Relaxed structures: PtCoNi2Si8

In PtCoNi2Si8 at 6 GPa, every Pt atom was replaced by V, Pd or Ir. Each began in the structure of PtCoNi2Si8, and the atoms and the lattice relaxed at 6 GPa within its symmetry.

PtCoNi2Si8 (R-3m), at 6 GPa, relaxed in HSE06:
{"group": "R-3m", "cell": {"a": 3.793, "c": 37.71}, "sites": [["Co", "3a", 0, 0, 0], ["Ni", "6c", 0, 0, 0.2525], ["Pt", "3b", 0, 0, 0.5], ["Si", "6c", 0, 0, 0.059], ["Si", "6c", 0, 0, 0.1926], ["Si", "6c", 0, 0, 0.3148], ["Si", "6c", 0, 0, 0.4333]]}

PtCoNi2Si8 (R-3m), at 6 GPa, relaxed in HSE03:
{"group": "R-3m", "cell": {"a": 3.797, "c": 37.739}, "sites": [["Co", "3a", 0, 0, 0], ["Ni", "6c", 0, 0, 0.2525], ["Pt", "3b", 0, 0, 0.5], ["Si", "6c", 0, 0, 0.059], ["Si", "6c", 0, 0, 0.1926], ["Si", "6c", 0, 0, 0.3148], ["Si", "6c", 0, 0, 0.4333]]}

VCoNi2Si8 (R-3m), at 6 GPa, relaxed in r2SCAN:
{"group": "R-3m", "cell": {"a": 3.698, "c": 39.125}, "sites": [["Co", "3a", 0, 0, 0], ["Ni", "6c", 0, 0, 0.2551], ["Si", "6c", 0, 0, 0.0576], ["Si", "6c", 0, 0, 0.1968], ["Si", "6c", 0, 0, 0.3141], ["Si", "6c", 0, 0, 0.4354], ["V", "3b", 0, 0, 0.5]]}

VCoNi2Si8 (R-3m), at 6 GPa, relaxed in PBEsol:
{"group": "R-3m", "cell": {"a": 3.692, "c": 39.084}, "sites": [["Co", "3a", 0, 0, 0], ["Ni", "6c", 0, 0, 0.255], ["Si", "6c", 0, 0, 0.0578], ["Si", "6c", 0, 0, 0.1964], ["Si", "6c", 0, 0, 0.314], ["Si", "6c", 0, 0, 0.4356], ["V", "3b", 0, 0, 0.5]]}

VCoNi2Si8 (R-3m), at 6 GPa, relaxed in HSE06:
{"group": "R-3m", "cell": {"a": 3.691, "c": 38.933}, "sites": [["Co", "3a", 0, 0, 0], ["Ni", "6c", 0, 0, 0.2549], ["Si", "6c", 0, 0, 0.0577], ["Si", "6c", 0, 0, 0.1961], ["Si", "6c", 0, 0, 0.3141], ["Si", "6c", 0, 0, 0.4356], ["V", "3b", 0, 0, 0.5]]}

PdCoNi2Si8 (R-3m), at 6 GPa, relaxed in r2SCAN:
{"group": "R-3m", "cell": {"a": 3.791, "c": 37.807}, "sites": [["Co", "3a", 0, 0, 0], ["Ni", "6c", 0, 0, 0.2524], ["Pd", "3b", 0, 0, 0.5], ["Si", "6c", 0, 0, 0.0591], ["Si", "6c", 0, 0, 0.1926], ["Si", "6c", 0, 0, 0.3146], ["Si", "6c", 0, 0, 0.4336]]}

PdCoNi2Si8 (R-3m), at 6 GPa, relaxed in PBEsol:
{"group": "R-3m", "cell": {"a": 3.792, "c": 37.752}, "sites": [["Co", "3a", 0, 0, 0], ["Ni", "6c", 0, 0, 0.2524], ["Pd", "3b", 0, 0, 0.5], ["Si", "6c", 0, 0, 0.0592], ["Si", "6c", 0, 0, 0.1924], ["Si", "6c", 0, 0, 0.3146], ["Si", "6c", 0, 0, 0.4336]]}

PdCoNi2Si8 (R-3m), at 6 GPa, relaxed in HSE06:
{"group": "R-3m", "cell": {"a": 3.782, "c": 37.707}, "sites": [["Co", "3a", 0, 0, 0], ["Ni", "6c", 0, 0, 0.2523], ["Pd", "3b", 0, 0, 0.5], ["Si", "6c", 0, 0, 0.059], ["Si", "6c", 0, 0, 0.1924], ["Si", "6c", 0, 0, 0.3147], ["Si", "6c", 0, 0, 0.4336]]}

IrCoNi2Si8 (R-3m), at 6 GPa, relaxed in HSE06:
{"group": "R-3m", "cell": {"a": 3.783, "c": 37.447}, "sites": [["Co", "3a", 0, 0, 0], ["Ir", "3b", 0, 0, 0.5], ["Ni", "6c", 0, 0, 0.2528], ["Si", "6c", 0, 0, 0.0596], ["Si", "6c", 0, 0, 0.1919], ["Si", "6c", 0, 0, 0.3147], ["Si", "6c", 0, 0, 0.4347]]}

IrCoNi2Si8 (R-3m), at 6 GPa, relaxed in HSE03:
{"group": "R-3m", "cell": {"a": 3.786, "c": 37.473}, "sites": [["Co", "3a", 0, 0, 0], ["Ir", "3b", 0, 0, 0.5], ["Ni", "6c", 0, 0, 0.2528], ["Si", "6c", 0, 0, 0.0597], ["Si", "6c", 0, 0, 0.1918], ["Si", "6c", 0, 0, 0.3147], ["Si", "6c", 0, 0, 0.4347]]}
